Relaxed structures: Pd3CuZn

Films of Pd3CuZn with (001) faces were cut to different thicknesses. Each has the bulk's composition, and bare surfaces. Indices refer to the conventional cell of the ordered crystal (Cmcm). On the tetragonal axes of the simpler crystal in which Cu and Zn aren't told apart, (001) is of the type {110}. The in-plane lattice was held at the bulk's, and all atoms relaxed.

The (001) surface of Pd3CuZn (Cmcm), 4.0 Å film, relaxed in r2SCAN:
10
Lattice="8.4911 -0.044 0 -0.9677 3.9808 0 0 0 15.0217" pbc="T T F"
Zn 2.473 0.601 6.462
Cu 5.53 1.344 6.494
Pd 0.474 2.223 6.545
Pd 3.518 2.963 6.51
Pd 6.563 3.703 6.557
Pd 0.961 0.234 8.464
Pd 4.006 0.974 8.512
Pd 7.049 1.714 8.477
Cu 1.994 2.593 8.528
Zn 5.051 3.336 8.56

The (001) surface of Pd3CuZn (Cmcm), 4.0 Å film, relaxed in PBEsol:
10
Lattice="8.5514 0 0 -0.9542 3.9255 0 0 0 15.0217" pbc="T T F"
Zn 2.488 0.605 6.458
Cu 5.587 1.358 6.514
Pd 3.567 2.946 6.531
Pd 0.459 2.19 6.557
Pd 6.647 3.694 6.576
Pd 0.951 0.231 8.446
Pd 4.03 0.98 8.491
Pd 7.139 1.735 8.465
Cu 2.01 2.567 8.507
Zn 5.11 3.321 8.564

The (001) surface of Pd3CuZn (Cmcm), 6.1 Å film, relaxed in r2SCAN:
15
Lattice="8.4911 -0.044 0 -0.9677 3.9808 0 0 0 17.0434" pbc="T T F"
Zn 2.451 0.596 6.481
Cu 5.553 1.35 6.478
Pd 0.468 2.222 6.529
Pd 3.526 2.965 6.483
Pd 6.563 3.703 6.527
Pd 0.923 0.224 8.522
Pd 4.013 0.976 8.522
Pd 7.078 1.721 8.522
Cu 1.975 2.588 8.522
Zn 5.078 3.342 8.522
Pd 0.468 2.222 10.514
Pd 6.563 3.703 10.517
Zn 2.451 0.596 10.562
Cu 5.553 1.35 10.565
Pd 3.526 2.965 10.56

The (001) surface of Pd3CuZn (Cmcm), 6.1 Å film, relaxed in PBEsol:
15
Lattice="8.5514 0 0 -0.9542 3.9255 0 0 0 17.0434" pbc="T T F"
Zn 2.469 0.6 6.487
Cu 5.605 1.362 6.502
Pd 3.569 2.946 6.509
Pd 0.457 2.19 6.574
Pd 6.652 3.696 6.563
Pd 0.929 0.226 8.522
Pd 4.04 0.982 8.522
Pd 7.142 1.736 8.522
Cu 2.009 2.567 8.522
Zn 5.124 3.324 8.522
Cu 5.605 1.362 10.541
Pd 0.457 2.19 10.47
Pd 3.569 2.946 10.534
Pd 6.652 3.696 10.48
Zn 2.469 0.6 10.556
